Relaxed structures: TiSnS4

In TiSnS4, every S atom was replaced by Se or Te. Each began in the structure of TiSnS4, and the atoms and the lattice relaxed within its symmetry.

TiSnS4 (P2221), relaxed in r2SCAN (our DFT code):
{"group": "P222_1", "cell": {"a": 5.687, "b": 10.103, "c": 5.665}, "sites": [["S", "2a", 0.2533, 0, 0.5], ["S", "2b", 0.2693, 0.5, 0.5], ["S", "4e", 0.2635, 0.2594, 0.0101], ["Sn", "2c", 0, 0.13, 0.25], ["Ti", "2d", 0.5, 0.3813, 0.25]]}

TiSnS4 (P2221), relaxed in PBEsol (our DFT code):
{"group": "P222_1", "cell": {"a": 5.542, "b": 10.027, "c": 5.515}, "sites": [["S", "2a", 0.2658, 0, 0.5], ["S", "2b", 0.2539, 0.5, 0.5], ["S", "4e", 0.2663, 0.2617, 0.997], ["Sn", "2c", 0, 0.1318, 0.25], ["Ti", "2d", 0.5, 0.3838, 0.25]]}

TiSnS4 (P2221), relaxed in SOGGA (VASP):
{"group": "P222_1", "cell": {"a": 5.462, "b": 9.981, "c": 5.439}, "sites": [["S", "2a", 0.2708, 0, 0.5], ["S", "2b", 0.2457, 0.5, 0.5], ["S", "4e", 0.2667, 0.2621, 0.9907], ["Sn", "2c", 0, 0.1325, 0.25], ["Ti", "2d", 0.5, 0.3846, 0.25]]}

TiSnSe4 (P2221), relaxed in r2SCAN (our DFT code):
{"group": "P222_1", "cell": {"a": 5.906, "b": 10.54, "c": 5.886}, "sites": [["Se", "2a", 0.2637, 0, 0.5], ["Se", "2b", 0.2573, 0.5, 0.5], ["Se", "4e", 0.264, 0.2607, 0.9988], ["Sn", "2c", 0, 0.1306, 0.25], ["Ti", "2d", 0.5, 0.3822, 0.25]]}

TiSnSe4 (P2221), relaxed in PBEsol (our DFT code):
{"group": "P222_1", "cell": {"a": 5.711, "b": 10.404, "c": 5.69}, "sites": [["Se", "2a", 0.2801, 0, 0.5], ["Se", "2b", 0.2346, 0.5, 0.5], ["Se", "4e", 0.2675, 0.2644, 0.9812], ["Sn", "2c", 0, 0.1335, 0.25], ["Ti", "2d", 0.5, 0.3866, 0.25]]}

TiSnSe4 (P2221), relaxed in SOGGA (VASP):
{"group": "P222_1", "cell": {"a": 5.646, "b": 10.258, "c": 5.643}, "sites": [["Se", "2a", 0.285, 0, 0.5], ["Se", "2b", 0.2242, 0.5, 0.5], ["Se", "4e", 0.2691, 0.2658, 0.9752], ["Sn", "2c", 0, 0.135, 0.25], ["Ti", "2d", 0.5, 0.3892, 0.25]]}

TiSnTe4 (P2221), relaxed in PBEsol (our DFT code):
{"group": "P222_1", "cell": {"a": 6.903, "b": 8.4, "c": 6.12}, "sites": [["Sn", "2c", 0, 0.2012, 0.25], ["Te", "2a", 0.2716, 0, 0.5], ["Te", "2b", 0.1734, 0.5, 0.5], ["Te", "4e", 0.3642, 0.2537, 0.9893], ["Ti", "2d", 0.5, 0.4958, 0.25]]}

TiSnTe4 (P2221), relaxed in SOGGA (VASP):
{"group": "P222_1", "cell": {"a": 6.833, "b": 8.385, "c": 6.041}, "sites": [["Sn", "2c", 0, 0.2026, 0.25], ["Te", "2a", 0.2734, 0, 0.5], ["Te", "2b", 0.1692, 0.5, 0.5], ["Te", "4e", 0.3644, 0.2518, 0.9882], ["Ti", "2d", 0.5, 0.4957, 0.25]]}

TiSnSe4 (P2221), held on the lattice of TiSnS4, relaxed in r2SCAN (our DFT code):
{"group": "P222_1", "cell": {"a": 5.688, "b": 10.103, "c": 5.666}, "sites": [["Se", "2a", 0.282, 0, 0.5], ["Se", "2b", 0.2294, 0.5, 0.5], ["Se", "4e", 0.267, 0.2629, 0.9769], ["Sn", "2c", 0, 0.1336, 0.25], ["Ti", "2d", 0.5, 0.3863, 0.25]]}

TiSnSe4 (P2221), held on the lattice of TiSnS4, relaxed in PBEsol (our DFT code):
{"group": "P222_1", "cell": {"a": 5.542, "b": 10.028, "c": 5.515}, "sites": [["Se", "2a", 0.2954, 0, 0.5], ["Se", "2b", 0.2103, 0.5, 0.5], ["Se", "4e", 0.2711, 0.267, 0.9626], ["Sn", "2c", 0, 0.1368, 0.25], ["Ti", "2d", 0.5, 0.3914, 0.25]]}

TiSnSe4 (P2221), held on the lattice of TiSnS4, relaxed in SOGGA (VASP):
{"group": "P222_1", "cell": {"a": 5.463, "b": 9.975, "c": 5.442}, "sites": [["Se", "2a", 0.3011, 0, 0.5], ["Se", "2b", 0.2012, 0.5, 0.5], ["Se", "4e", 0.2724, 0.2679, 0.9559], ["Sn", "2c", 0, 0.1379, 0.25], ["Ti", "2d", 0.5, 0.3931, 0.25]]}
